Trigonal Pb3Hg3S2Te4 from first principles

Pb3Hg3S2Te4 was built from Cd3Zn3S2Te4 (P3m1; itself made from CdTe by substitution) by replacing Zn by Hg, then replacing Cd by Pb.

Method
r2SCAN: meta-GGA DFT (VASP), gave the structure
PBEsol: plane-wave DFT (VASP), relaxed for itself

Computing times, on virtual CPUs of a shared AMD EPYC server
Method | k-points | One run
r2SCAN (VASP) | 7×7×1 | not given
r2SCAN (GPAW) | 7×7×1 | 5.8 min on 8 CPUs
PBEsol (VASP) | 7×7×1 | not given
LAK (VASP) | 7×7×1 | not given
One run is the wall time to compute the 12-atom cell from scratch, at fixed geometry with those k-points, plus any analysis of its bands, orbitals and charges, which differs between methods.

An atom moved by 0.8 Å as the cell relaxed, so its bonds may not be those that it was built with. A machine-learned potential finds that this structure, once disturbed, distorts and gains at least 48 meV per atom. The formation energy's elemental references include the S8 molecule.

Structure
{"space_group": "P3m1 (No. 156)", "abc_angstrom": [4.513, 4.513, 25.262], "angles": [90, 90, 120], "sites": [["S", "1b", 0.3333, 0.6667, 0.3036], ["S", "1a", 0, 0, 0.7811], ["Hg", "1b", 0.3333, 0.6667, 0.5226], ["Hg", "1a", 0, 0, 0.6762], ["Hg", "1b", 0.3333, 0.6667, 0.8005], ["Pb", "1a", 0, 0, 0.9825], ["Pb", "1b", 0.3333, 0.6667, 0.1813], ["Pb", "1a", 0, 0, 0.3473], ["Te", "1a", 0, 0, 0.1171], ["Te", "1a", 0, 0, 0.4816], ["Te", "1b", 0.3333, 0.6667, 0.6368], ["Te", "1b", 0.3333, 0.6667, 0.9194]]}

Stability
At 0 K, the machine-learned potential PET-MAD-S 1.6 finds a vibration that is very soft or unstable.

Properties
Property | Method and value
Formation energy (eV/atom) | r2SCAN gives −0.238, PBEsol gives −0.139
Volume per atom (Å³) | r2SCAN gives 37.13, PBEsol gives 35.93

It has no band gap in r2SCAN. The hybrid HSE06 in the program VASP has no result, as it failed a test of convergence.